Relaxed structures: CS14

Hydrostatic pressure was applied to CS14. The atoms and the lattice relaxed at each pressure.

CS14 (R-3m), relaxed in optB88-vdW (SIESTA):
{"group": "R-3m", "cell": {"a": 10.655, "c": 11.457}, "sites": [["C", "3b", 0, 0, 0.5], ["S", "6c", 0, 0, 0.3609], ["S", "18f", 0, 0.3156, 0], ["S", "18h", 0.071, 0.5355, 0.7706]]}

CS14 (R-3m), at 0.5 GPa, relaxed in optB88-vdW (SIESTA):
{"group": "R-3m", "cell": {"a": 10.55, "c": 11.353}, "sites": [["C", "3b", 0, 0, 0.5], ["S", "6c", 0, 0, 0.3596], ["S", "18f", 0, 0.3173, 0], ["S", "18h", 0.0707, 0.5353, 0.7719]]}

CS14 (R-3m), at 1 GPa, relaxed in optB88-vdW (SIESTA):
{"group": "R-3m", "cell": {"a": 10.459, "c": 11.265}, "sites": [["C", "3b", 0, 0, 0.5], ["S", "6c", 0, 0, 0.3586], ["S", "18f", 0, 0.3186, 0], ["S", "18h", 0.0706, 0.5353, 0.7732]]}

CS14 (R-3m), at 2 GPa, relaxed in HSE06+D3 (VASP):
{"group": "R-3m", "cell": {"a": 10.436, "c": 11.106}, "sites": [["C", "3b", 0, 0, 0.5], ["S", "6c", 0, 0, 0.3613], ["S", "18f", 0, 0.3098, 0], ["S", "18h", 0.0754, 0.5377, 0.769]]}

CS14 (R-3m), at 2 GPa, relaxed in rVV10 (our DFT code):
{"group": "R-3m", "cell": {"a": 10.361, "c": 11.077}, "sites": [["C", "3b", 0, 0, 0.5], ["S", "6c", 0, 0, 0.3588], ["S", "18f", 0, 0.3171, 0], ["S", "18h", 0.0713, 0.5357, 0.7734]]}

CS14 (R-3m), at 2 GPa, relaxed in r2SCAN+D3(BJ) (our DFT code):
{"group": "R-3m", "cell": {"a": 10.305, "c": 11.092}, "sites": [["C", "3b", 0, 0, 0.5], ["S", "6c", 0, 0, 0.3602], ["S", "18f", 0, 0.3154, 0], ["S", "18h", 0.0716, 0.5358, 0.771]]}

CS14 (R-3m), at 2 GPa, relaxed in optB88-vdW (SIESTA):
{"group": "R-3m", "cell": {"a": 10.305, "c": 11.132}, "sites": [["C", "3b", 0, 0, 0.5], ["S", "6c", 0, 0, 0.357], ["S", "18f", 0, 0.3206, 0], ["S", "18h", 0.0707, 0.5354, 0.7752]]}
